Relaxed structures: W3MoN4

In W3MoN4, every Mo atom was replaced by Al, V or Ru. Each began in the structure of W3MoN4, and the atoms and the lattice relaxed within its symmetry.

W3AlN4 (Fmm2), relaxed in PBEsol (VASP):
{"group": "Fmm2", "cell": {"a": 5.693, "b": 11.172, "c": 9.844}, "sites": [["Al", "8c", 0, 0.1195, 0.872], ["N", "4a", 0, 0, 0.0369], ["N", "4a", 0, 0, 0.5411], ["N", "8b", 0.25, 0.25, 0.2919], ["N", "8c", 0, 0.2492, 0.5372], ["N", "8d", 0.2438, 0, 0.7912], ["W", "8c", 0, 0.1267, 0.3748], ["W", "16e", 0.2478, 0.1251, 0.6238]]}

W3VN4 (Fmm2), relaxed in PBEsol (VASP):
{"group": "Fmm2", "cell": {"a": 5.652, "b": 11.219, "c": 9.792}, "sites": [["N", "4a", 0, 0, 0.0376], ["N", "4a", 0, 0, 0.5396], ["N", "8b", 0.25, 0.25, 0.2916], ["N", "8c", 0, 0.2495, 0.0387], ["N", "8d", 0.2462, 0, 0.7918], ["V", "8c", 0, 0.122, 0.8712], ["W", "8c", 0, 0.1272, 0.3723], ["W", "16e", 0.2495, 0.1249, 0.6247]]}

W3RuN4 (Fmm2), unstable to distortion according to a learned potential, relaxed in PBEsol (VASP) (doubtful: the result may have an error that comes from the set-up or the analysis):
{"group": "Fmm2", "cell": {"a": 5.713, "b": 11.324, "c": 10.072}, "sites": [["N", "4a", 0, 0, 0.4549], ["N", "4a", 0, 0, 0.9409], ["N", "8b", 0.25, 0.25, 0.2065], ["N", "8c", 0, 0.2417, 0.4457], ["N", "8d", 0.2264, 0, 0.7011], ["Ru", "8c", 0, 0.1236, 0.1576], ["W", "8c", 0, 0.129, 0.6183], ["W", "16e", 0.2435, 0.1236, 0.8687]]}
